Zr6Ti4AgPd (I4/mmm)

Zr6Ti4AgPd was modelled from Zr3Ti2Ag (P4/mmm) by replacing 50% of the Ag by Cu in an ordered pattern, then replacing Cu by Pd.

Method
Structure relaxed by r2SCAN in a DFT program. Relaxed separately: the hybrid HISS, PBEsol and the machine-learned potential PET-MAD-S 1.6.

Computing times, on virtual CPUs of a shared AMD EPYC server
Method | k-points | One run
r2SCAN | 7×7×7 | 1.8 min on 1 CPU
PBEsol | 7×7×7 | 70 s on 1 CPU
r2SCAN+rVV10 | 7×7×7 | 84 s on 1 CPU
HISS | 7×7×7 | 77 s on 16 CPUs
PET-MAD-S 1.6 | n/a | under 1 s on 1 CPU
One run is the wall time to compute the 12-atom cell from scratch, at fixed geometry with those k-points, plus any analysis of its bands, orbitals and charges, which differs between methods.

HISS tends to make a metal's bands too wide and its moments too large, so a GGA is often nearer to measurement. HISS is a doubly range-separated hybrid on PBE, with exact exchange only at middle range. The density of states is a broadened average over interpolated bands, and can be 20% or more from the value at the Fermi level itself.

Structure
The crystal is tetragonal (I4/mmm). Its primitive cell in POSCAR format:
Zr6Ti4AgPd
1.0
-3.1233 3.1233 0
-3.1233 -3.1233 0
3.1233 0 12.2603
Ti Zr Pd Ag
4 6 1 1
Direct
0.0864 0.5864 0.1729
0.5869 0.0869 0.1739
0.4136 0.9136 0.8271
0.9131 0.4131 0.8261
0 0 0
0.5 0.5 0
0.1688 0.1688 0.3376
0.6688 0.6688 0.3376
0.3312 0.3312 0.6624
0.8312 0.8312 0.6624
0.25 0.75 0.5
0.75 0.25 0.5

Properties
Property | r2SCAN | HISS | PBEsol | PET-MAD-S 1.6
Formation energy (eV/atom) | −0.093 | n/a | −0.109 | −0.075
Volume per atom (Å³) | 19.93 | 20.07 | 19.20 | 20.09
Bulk modulus (GPa) | n/a | n/a | 113 | 90
Density of states within 0.4 eV of E_F (states/eV per atom) | 1.06 | 0.74 | 1.13 | n/a
Shear modulus (GPa) | n/a | n/a | 39 | 30
Debye temperature from elasticity (K) | n/a | n/a | 296 | 263

It has no band gap in r2SCAN, and the states at the Fermi level are mainly Zr d and Ti d. It has none in HISS either.

Stability
At 0 K, r2SCAN finds no imaginary vibration at the zone centre, though PET-MAD-S 1.6 finds it unstable, with imaginary vibration in a supercell of 48 atoms (down to 67i cm⁻¹).